Relaxed structures: Sc2InN3

The Sc and In atoms of Sc2InN3 were arranged in different patterns on the sites that they share. All patterns used one cell of 12 atoms with 6 of these sites, and the atoms and the lattice relaxed.

Sc2InN3 (C2/m), C2/m order with 44% unlike pairs, relaxed in PBEsol (VASP):
{"group": "C2/m", "cell": {"a": 10.56, "b": 3.221, "c": 9.077, "beta": 115.04}, "sites": [["In", "4i", 0.1643, 0.5, 0.3296], ["N", "4i", 0.0091, 0, 0.7548], ["N", "4i", 0.1615, 0.5, 0.5844], ["N", "4i", 0.1642, 0.5, 0.075], ["Sc", "2a", 0, 0, 0], ["Sc", "2c", 0, 0, 0.5], ["Sc", "4i", 0.1672, 0.5, 0.8349]]}

Sc2InN3 (C2/m), C2/m order with 39% unlike pairs, relaxed in PBEsol (VASP):
{"group": "C2/m", "cell": {"a": 10.623, "b": 3.211, "c": 9.113, "beta": 115.67}, "sites": [["In", "4i", 0.1684, 0, 0.0879], ["N", "2b", 0, 0.5, 0], ["N", "2d", 0, 0.5, 0.5], ["N", "4i", 0.1597, 0, 0.8244], ["N", "4i", 0.1662, 0, 0.3415], ["Sc", "4i", 0.0001, 0.5, 0.7481], ["Sc", "4i", 0.1661, 0, 0.5808]]}
